Relaxed structures: AgCu2Sn4

In AgCu2Sn4, every Ag atom was replaced by Pd or Au. Each began in the structure of AgCu2Sn4, and the atoms and the lattice relaxed within its symmetry.

AgCu2Sn4 (C2/m), relaxed in HISS:
{"group": "C2/m", "cell": {"a": 12.979, "b": 4.278, "c": 5.555, "beta": 106.75}, "sites": [["Ag", "2a", 0, 0, 0], ["Cu", "4i", 0.2142, 0, 0.3452], ["Sn", "4i", 0.0736, 0.5, 0.3414], ["Sn", "4i", 0.1804, 0, 0.818]]}

PdCu2Sn4 (C2/m), relaxed in PBEsol:
{"group": "C2/m", "cell": {"a": 12.572, "b": 4.202, "c": 5.407, "beta": 106.2}, "sites": [["Cu", "4i", 0.2179, 0, 0.3475], ["Pd", "2a", 0, 0, 0], ["Sn", "4i", 0.0679, 0.5, 0.3188], ["Sn", "4i", 0.1755, 0, 0.8186]]}

PdCu2Sn4 (C2/m), relaxed in HSE06:
{"group": "C2/m", "cell": {"a": 12.725, "b": 4.237, "c": 5.427, "beta": 105.75}, "sites": [["Cu", "4i", 0.2175, 0, 0.3488], ["Pd", "2a", 0, 0, 0], ["Sn", "4i", 0.0667, 0.5, 0.3176], ["Sn", "4i", 0.1753, 0, 0.8213]]}

PdCu2Sn4 (C2/m), relaxed in HISS:
{"group": "C2/m", "cell": {"a": 12.678, "b": 4.222, "c": 5.404, "beta": 105.54}, "sites": [["Cu", "4i", 0.2173, 0, 0.3497], ["Pd", "2a", 0, 0, 0], ["Sn", "4i", 0.0663, 0.5, 0.3175], ["Sn", "4i", 0.1761, 0, 0.8229]]}

AuCu2Sn4 (C2/m), relaxed in PBEsol:
{"group": "C2/m", "cell": {"a": 12.772, "b": 4.266, "c": 5.533, "beta": 107.37}, "sites": [["Au", "2a", 0, 0, 0], ["Cu", "4i", 0.2178, 0, 0.349], ["Sn", "4i", 0.0716, 0.5, 0.3337], ["Sn", "4i", 0.18, 0, 0.8187]]}

AuCu2Sn4 (C2/m), relaxed in HSE06:
{"group": "C2/m", "cell": {"a": 12.871, "b": 4.32, "c": 5.557, "beta": 106.7}, "sites": [["Au", "2a", 0, 0, 0], ["Cu", "4i", 0.2174, 0, 0.3526], ["Sn", "4i", 0.0691, 0.5, 0.3295], ["Sn", "4i", 0.1811, 0, 0.8234]]}

AuCu2Sn4 (C2/m), relaxed in HISS:
{"group": "C2/m", "cell": {"a": 12.8, "b": 4.326, "c": 5.5, "beta": 106.15}, "sites": [["Au", "2a", 0, 0, 0], ["Cu", "4i", 0.2179, 0, 0.3545], ["Sn", "4i", 0.0679, 0.5, 0.3266], ["Sn", "4i", 0.1822, 0, 0.8259]]}
